Relaxed structures: ScIn3O6

In ScIn3O6, every In atom was replaced by Ga or Y. Each began in the structure of ScIn3O6, and the atoms and the lattice relaxed within its symmetry.

ScY3O6 (P-3m1), held on the lattice of ScIn3O6, relaxed in PBE (VASP):
{"group": "P-3m1", "cell": {"a": 3.543, "c": 12.554}, "sites": [["O", "2c", 0, 0, 0.2565], ["O", "2d", "1/3", "2/3", 0.0798], ["O", "2d", "1/3", "2/3", 0.4311], ["Sc", "1b", 0, 0, 0.5], ["Y", "1a", 0, 0, 0], ["Y", "2d", "1/3", "2/3", 0.2558]]}
